Relaxed structures: Mo4Se4TeS3

In Mo4Se4TeS3, one Se atom in 8 (site 1 of 4) was replaced by As, Br or Sb. All runs used one cell of 24 atoms, in which the atoms and the lattice relaxed.

As substituting for Se (site 1 of 4) in Mo4Se4TeS3 (Cm), 1 in 8, relaxed in PBE+D3(BJ):
24
Lattice="3.2686 -5.642 0.0213 -3.2685 -5.642 0.0214 -1.634 -2.7722 -12.4186" pbc="T T T"
As -1.634 -12.14 -10.752
Se -1.634 -6.505 -10.783
Se -3.27 -9.321 -10.743
Se 0.003 -9.321 -10.743
Te -3.281 -5.657 -8.014
Te 0.012 -5.657 -8.014
S -1.634 -8.465 -7.615
S -1.634 -2.82 -7.637
Mo 0.001 -9.365 -6.085
Mo -1.634 -6.619 -6.087
Mo 1.634 -6.62 -6.077
Mo -0.001 -3.723 -6.107
S -3.266 -5.627 -4.615
S -0.002 -5.627 -4.616
S -1.634 -2.828 -4.559
S -1.634 -8.467 -4.541
Se 0 -9.385 -1.655
Se -1.627 -6.557 -1.682
Se 1.628 -6.557 -1.682
Se 0 -3.755 -1.689
Mo 0 -11.265 0.024
Mo -1.636 -8.433 0.009
Mo 1.636 -8.433 0.009
Mo 0 -5.625 0.001

Br substituting for Se (site 1 of 4) in Mo4Se4TeS3 (Cm), 1 in 8, relaxed in PBE+D3(BJ):
24
Lattice="3.2516 -5.6144 -0.0104 -3.2514 -5.6143 -0.0104 -1.6256 -2.8309 -12.7752" pbc="T T T"
Se -3.245 -9.38 -11.181
Se -0.006 -9.38 -11.182
Se -1.626 -6.596 -11.178
Br -1.625 -12.215 -11.092
Te 0.004 -11.226 -8.181
Te -0.004 -5.612 -8.17
S -1.625 -8.421 -7.794
S 1.626 -8.419 -7.792
Mo 0 -9.321 -6.252
Mo -1.626 -6.597 -6.233
Mo 1.626 -6.594 -6.235
Mo 0.001 -3.706 -6.241
S 0 -11.228 -4.765
S 0 -5.613 -4.755
S -1.625 -8.44 -4.691
S -1.626 -2.824 -4.683
Se 0 -9.36 -1.786
Se -1.636 -6.564 -1.802
Se 1.637 -6.564 -1.801
Se 0 -3.732 -1.792
Mo -1.638 -8.423 -0.104
Mo -3.251 -5.64 -0.106
Mo 0 -5.621 -0.11
Mo -1.614 -2.808 -0.094

Sb substituting for Se (site 1 of 4) in Mo4Se4TeS3 (Cm), 1 in 8, spin-polarized, relaxed in PBE+D3(BJ):
24
Lattice="3.2569 -5.6242 -0.044 -3.257 -5.6242 -0.0437 -1.628 -2.9122 -12.8735" pbc="T T T"
Se -3.249 -9.52 -11.371
Se -0.007 -9.519 -11.371
Se -1.628 -6.727 -11.343
Sb -1.628 -12.385 -11.058
Te 0.011 -11.228 -8.269
Te -0.011 -5.604 -8.226
S -1.628 -8.427 -7.854
S 1.628 -8.431 -7.85
Mo -0.001 -9.339 -6.317
Mo -1.628 -6.603 -6.289
Mo 1.629 -6.6 -6.306
Mo 0.002 -3.714 -6.274
S -0.003 -11.259 -4.855
S -1.628 -8.462 -4.764
S 1.629 -8.455 -4.768
S 0.004 -5.634 -4.813
Se 0 -9.406 -1.882
Se -1.624 -6.599 -1.872
Se 1.624 -6.599 -1.872
Se -0.001 -3.778 -1.84
Mo -1.617 -8.486 -0.201
Mo -3.257 -5.671 -0.198
Mo 0 -5.668 -0.171
Mo -1.64 -2.862 -0.157
